Relaxed structures: HfTa7C8

One point defect at a time was put into HfTa7C8: Ta vacancy (site 2 of 5); Hf-on-Ta antisite (site 2 of 5); Hf-on-Ta antisite (site 5 of 5). The perfect cell has 32 atoms. Its lattice was held, and the atoms relaxed.

HfTa7C8 (P2/m), relaxed in r2SCAN:
{"group": "P2/m", "cell": {"a": 5.487, "b": 3.17, "c": 10.508, "beta": 100.05}, "sites": [["C", "2m", 0.1203, 0, 0.3727], ["C", "2m", 0.3742, 0, 0.124], ["C", "2n", 0.1247, 0.5, 0.8761], ["C", "2n", 0.3718, 0.5, 0.629], ["Hf", "1g", 0.5, 0, 0.5], ["Ta", "1a", 0, 0, 0], ["Ta", "1e", 0.5, 0.5, 0], ["Ta", "1f", 0, 0.5, 0.5], ["Ta", "2m", 0.2496, 0, 0.7525], ["Ta", "2n", 0.2497, 0.5, 0.2486]]}

HfTa7C8 (P2/m), relaxed in PBEsol:
{"group": "P2/m", "cell": {"a": 5.458, "b": 3.154, "c": 10.452, "beta": 100.04}, "sites": [["C", "2m", 0.1203, 0, 0.3727], ["C", "2m", 0.3743, 0, 0.1241], ["C", "2n", 0.1247, 0.5, 0.8761], ["C", "2n", 0.3719, 0.5, 0.6289], ["Hf", "1g", 0.5, 0, 0.5], ["Ta", "1a", 0, 0, 0], ["Ta", "1e", 0.5, 0.5, 0], ["Ta", "1f", 0, 0.5, 0.5], ["Ta", "2m", 0.2498, 0, 0.7525], ["Ta", "2n", 0.2497, 0.5, 0.2487]]}

A neutral Ta vacancy (site 2 of 5) in HfTa7C8 (P2/m), 32-atom cell, relaxed in r2SCAN:
{"group": "C2/m", "cell": {"a": 10.975, "b": 6.341, "c": 10.973, "beta": 109.45}, "sites": [["C", "4i", 0.1207, 0, 0.3707], ["C", "4i", 0.1209, 0.5, 0.3697], ["C", "4i", 0.1261, 0, 0.8772], ["C", "4i", 0.1288, 0.5, 0.8733], ["C", "8j", 0.1234, 0.2487, 0.6278], ["C", "8j", 0.128, 0.2435, 0.1269], ["Hf", "4f", 0.25, 0.25, 0.5], ["Ta", "2a", 0, 0, 0], ["Ta", "2c", 0, 0, 0.5], ["Ta", "2d", 0, 0.5, 0.5], ["Ta", "4e", 0.25, 0.25, 0], ["Ta", "4i", 0.2438, 0.5, 0.2423], ["Ta", "4i", 0.2477, 0.5, 0.7437], ["Ta", "8j", 0.0017, 0.2549, 0.7588]]}

A neutral Ta vacancy (site 2 of 5) in HfTa7C8 (P2/m), 32-atom cell, relaxed in PBEsol:
{"group": "C2/m", "cell": {"a": 10.917, "b": 6.308, "c": 10.916, "beta": 109.46}, "sites": [["C", "4i", 0.1207, 0, 0.3706], ["C", "4i", 0.1211, 0.5, 0.3699], ["C", "4i", 0.126, 0, 0.8771], ["C", "4i", 0.1283, 0.5, 0.8742], ["C", "8j", 0.1235, 0.2488, 0.6279], ["C", "8j", 0.1273, 0.2448, 0.1261], ["Hf", "4f", 0.25, 0.25, 0.5], ["Ta", "2a", 0, 0, 0], ["Ta", "2c", 0, 0, 0.5], ["Ta", "2d", 0, 0.5, 0.5], ["Ta", "4e", 0.25, 0.25, 0], ["Ta", "4i", 0.2447, 0.5, 0.2432], ["Ta", "4i", 0.248, 0.5, 0.7446], ["Ta", "8j", 0.0016, 0.2543, 0.7581]]}

A neutral Hf-on-Ta antisite (site 2 of 5) in HfTa7C8 (P2/m), 32-atom cell, relaxed in r2SCAN:
{"group": "C2/m", "cell": {"a": 10.975, "b": 6.341, "c": 10.973, "beta": 109.45}, "sites": [["C", "4i", 0.1214, 0, 0.3716], ["C", "4i", 0.1216, 0.5, 0.3714], ["C", "4i", 0.1257, 0, 0.8757], ["C", "4i", 0.1272, 0.5, 0.8742], ["C", "8j", 0.1233, 0.2495, 0.6267], ["C", "8j", 0.1266, 0.247, 0.126], ["Hf", "2b", 0, 0.5, 0], ["Hf", "4f", 0.25, 0.25, 0.5], ["Ta", "2a", 0, 0, 0], ["Ta", "2c", 0, 0, 0.5], ["Ta", "2d", 0, 0.5, 0.5], ["Ta", "4e", 0.25, 0.25, 0], ["Ta", "4i", 0.2499, 0.5, 0.7498], ["Ta", "4i", 0.25, 0, 0.7506], ["Ta", "8j", 0.0012, 0.2496, 0.7518]]}

A neutral Hf-on-Ta antisite (site 2 of 5) in HfTa7C8 (P2/m), 32-atom cell, relaxed in PBEsol:
{"group": "C2/m", "cell": {"a": 10.917, "b": 6.308, "c": 10.916, "beta": 109.46}, "sites": [["C", "4i", 0.1214, 0, 0.3716], ["C", "4i", 0.1217, 0.5, 0.3714], ["C", "4i", 0.1257, 0, 0.8758], ["C", "4i", 0.1271, 0.5, 0.8742], ["C", "8j", 0.1234, 0.2495, 0.6267], ["C", "8j", 0.1266, 0.247, 0.126], ["Hf", "2b", 0, 0.5, 0], ["Hf", "4f", 0.25, 0.25, 0.5], ["Ta", "2a", 0, 0, 0], ["Ta", "2c", 0, 0, 0.5], ["Ta", "2d", 0, 0.5, 0.5], ["Ta", "4e", 0.25, 0.25, 0], ["Ta", "4i", 0.2498, 0.5, 0.7497], ["Ta", "4i", 0.25, 0.5, 0.2494], ["Ta", "8j", 0.0011, 0.2496, 0.7518]]}

A neutral Hf-on-Ta antisite (site 5 of 5) in HfTa7C8 (P2/m), 32-atom cell, relaxed in r2SCAN:
{"group": "C2/m", "cell": {"a": 10.975, "b": 6.341, "c": 10.973, "beta": 109.45}, "sites": [["C", "4i", 0.1214, 0.5, 0.3706], ["C", "4i", 0.123, 0, 0.3688], ["C", "4i", 0.1255, 0.5, 0.8766], ["C", "4i", 0.1258, 0, 0.8765], ["C", "8j", 0.1246, 0.2505, 0.1235], ["C", "8j", 0.1253, 0.2533, 0.6294], ["Hf", "2c", 0, 0, 0.5], ["Hf", "4f", 0.25, 0.25, 0.5], ["Ta", "2a", 0, 0, 0], ["Ta", "2b", 0, 0.5, 0], ["Ta", "2d", 0, 0.5, 0.5], ["Ta", "4e", 0.25, 0.25, 0], ["Ta", "4i", 0.2491, 0, 0.2465], ["Ta", "4i", 0.2493, 0.5, 0.248], ["Ta", "8j", 0.0013, 0.2505, 0.7535]]}

A neutral Hf-on-Ta antisite (site 5 of 5) in HfTa7C8 (P2/m), 32-atom cell, relaxed in PBEsol:
{"group": "C2/m", "cell": {"a": 10.917, "b": 6.308, "c": 10.916, "beta": 109.46}, "sites": [["C", "4i", 0.1214, 0.5, 0.3707], ["C", "4i", 0.123, 0, 0.3689], ["C", "4i", 0.1256, 0.5, 0.8766], ["C", "4i", 0.1258, 0, 0.8764], ["C", "8j", 0.1246, 0.2505, 0.1236], ["C", "8j", 0.1253, 0.2532, 0.6293], ["Hf", "2c", 0, 0, 0.5], ["Hf", "4f", 0.25, 0.25, 0.5], ["Ta", "2a", 0, 0, 0], ["Ta", "2b", 0, 0.5, 0], ["Ta", "2d", 0, 0.5, 0.5], ["Ta", "4e", 0.25, 0.25, 0], ["Ta", "4i", 0.2491, 0, 0.2466], ["Ta", "4i", 0.2494, 0.5, 0.2481], ["Ta", "8j", 0.0012, 0.2504, 0.7534]]}
